Relaxed structures: ZrGe3O8

The Ge and Zr atoms of ZrGe3O8 were arranged in different patterns on the sites that they share. All patterns used one cell of 24 atoms with 8 of these sites, and the atoms and the lattice relaxed.

ZrGe3O8 (P2/c), P2/c order with 50% unlike pairs, relaxed in PBEsol (GPAW):
{"group": "P2/c", "cell": {"a": 5.36, "b": 10.761, "c": 5.483, "beta": 119.52}, "sites": [["Ge", "2e", 0, 0.0636, 0.75], ["Ge", "2e", 0, 0.4428, 0.25], ["Ge", "2f", 0.5, 0.3179, 0.75], ["O", "4g", 0.197, 0.0587, 0.1523], ["O", "4g", 0.2016, 0.4398, 0.6596], ["O", "4g", 0.2817, 0.1896, 0.8134], ["O", "4g", 0.2948, 0.3216, 0.3554], ["Zr", "2f", 0.5, 0.1905, 0.25]]}

ZrGe3O8 (P2/c), P2/c order with 25% unlike pairs, relaxed in PBEsol (GPAW):
{"group": "P2/c", "cell": {"a": 5.349, "b": 10.781, "c": 5.43, "beta": 119.02}, "sites": [["Ge", "2e", 0, 0.0607, 0.75], ["Ge", "2f", 0.5, 0.1779, 0.25], ["Ge", "2f", 0.5, 0.2995, 0.75], ["O", "4g", 0.2025, 0.0596, 0.1549], ["O", "4g", 0.2243, 0.4281, 0.6851], ["O", "4g", 0.2919, 0.1801, 0.8403], ["O", "4g", 0.308, 0.2983, 0.3492], ["Zr", "2e", 0, 0.4329, 0.25]]}
